Relaxed structures: Cu3SbS4

In Cu3SbS4, a fraction x of the S atoms was replaced by Te. Every composition used one cell of 16 atoms with 8 of these sites, and the atoms and the lattice relaxed.

Cu3SbS4 (Fmm2), relaxed in r2SCAN (VASP):
{"group": "Fmm2", "cell": {"a": 7.591, "b": 7.596, "c": 10.744}, "sites": [["Cu", "4a", 0, 0, 0.0002], ["Cu", "8b", 0.25, 0.25, 0.2501], ["S", "8c", 0, 0.2385, 0.1315], ["S", "8d", 0.2384, 0, 0.8684], ["Sb", "4a", 0, 0, 0.5]]}

Cu3SbS4 (Fmm2), relaxed in PBEsol (VASP):
{"group": "Fmm2", "cell": {"a": 7.553, "b": 7.555, "c": 10.649}, "sites": [["Cu", "4a", 0, 0, 0], ["Cu", "8b", 0.25, 0.25, 0.25], ["S", "8c", 0, 0.2337, 0.1335], ["S", "8d", 0.2338, 0, 0.8665], ["Sb", "4a", 0, 0, 0.5001]]}

Cu3SbTeS3 (Cm), relaxed in r2SCAN (VASP):
{"group": "Cm", "cell": {"a": 7.874, "b": 7.803, "c": 6.792, "beta": 125.2}, "sites": [["Cu", "2a", 0.4957, 0.5, 0.0283], ["Cu", "4b", 0.4896, 0.2241, 0.4786], ["S", "2a", 0.1401, 0.5, 0.7409], ["S", "4b", 0.1322, 0.239, 0.2679], ["Sb", "2a", 0.0237, 0.5, 0.0092], ["Te", "2a", 0.097, 0, 0.7287]]}

Cu3SbTeS3 (Cm), relaxed in PBEsol (VASP):
{"group": "Cm", "cell": {"a": 7.782, "b": 7.796, "c": 6.733, "beta": 125.2}, "sites": [["Cu", "2a", 0.0346, 0, 0.0272], ["Cu", "4b", 0.4898, 0.2742, 0.4788], ["S", "2a", 0.0913, 0, 0.7313], ["S", "4b", 0.1389, 0.232, 0.2707], ["Sb", "2a", 0.4835, 0, 0.0142], ["Te", "2a", 0.1332, 0.5, 0.7284]]}

Cu3SbTe2S2 (P1), relaxed in r2SCAN (VASP):
16
Lattice="-2.8623 2.8488 -5.6982 2.8814 -2.8504 -5.7088 -5.745 -5.7004 0.009" pbc="T T T"
Cu -0.265 -2.846 -8.552
Cu -2.58 0 -8.557
Te -4.227 -4.178 -7.253
S -1.554 -1.523 -7.221
Cu -2.866 -8.307 -5.7
Cu -2.865 -2.607 -5.699
Sb -5.733 -0.253 -5.694
Sb 0.011 -0.253 -5.704
S -4.171 -7.223 -4.174
S -4.171 -1.523 -4.174
Te -7.243 -4.179 -4.136
Te -1.498 -4.178 -4.146
Cu -3.147 -5.696 -2.844
Cu -5.462 -2.85 -2.849
Te -1.364 -1.327 -1.554
S -4.436 -4.372 -1.513

Cu3SbTe2S2 (P1), relaxed in PBEsol (VASP):
16
Lattice="-2.8515 2.8266 -5.6454 2.8626 -2.8262 -5.651 -5.7098 -5.6484 0.006" pbc="T T T"
Cu -0.261 -2.816 -8.464
Cu -2.576 0.009 -8.477
Te -4.192 -4.123 -7.189
S -1.582 -1.528 -7.183
Cu -2.848 -8.215 -5.645
Cu -2.851 -2.564 -5.645
Sb -5.706 -0.269 -5.642
Sb 0.006 -0.272 -5.647
S -4.115 -7.178 -4.108
Te -7.218 -4.121 -4.098
Te -1.506 -4.123 -4.104
S -4.117 -1.527 -4.108
Cu -3.122 -5.64 -2.813
Cu -5.437 -2.816 -2.825
S -4.442 -4.352 -1.531
Te -1.343 -1.299 -1.544

Cu3SbTe3S (Cm), relaxed in r2SCAN (VASP):
{"group": "Cm", "cell": {"a": 8.329, "b": 8.37, "c": 7.182, "beta": 125.25}, "sites": [["Cu", "2a", 0.4668, 0.5, 0.9764], ["Cu", "4b", 0.008, 0.2732, 0.5202], ["S", "2a", 0.135, 0.5, 0.7293], ["Sb", "2a", 0.0184, 0.5, 0.9884], ["Te", "2a", 0.1018, 0, 0.7267], ["Te", "4b", 0.131, 0.2284, 0.2694]]}

Cu3SbTe3S (Cm), relaxed in PBEsol (VASP):
{"group": "Cm", "cell": {"a": 8.297, "b": 8.28, "c": 7.121, "beta": 125.32}, "sites": [["Cu", "2a", 0.4653, 0.5, 0.9759], ["Cu", "4b", 0.0075, 0.273, 0.5202], ["S", "2a", 0.1381, 0.5, 0.7252], ["Sb", "2a", 0.0183, 0.5, 0.9862], ["Te", "2a", 0.0984, 0, 0.727], ["Te", "4b", 0.1324, 0.2258, 0.2727]]}

Cu3SbTe4 (Fmm2), relaxed in r2SCAN (VASP):
{"group": "Fmm2", "cell": {"a": 8.59, "b": 8.599, "c": 12.087}, "sites": [["Cu", "4a", 0, 0, 0.9999], ["Cu", "8b", 0.25, 0.25, 0.2501], ["Sb", "4a", 0, 0, 0.5002], ["Te", "8c", 0, 0.2299, 0.1357], ["Te", "8d", 0.2303, 0, 0.8642]]}
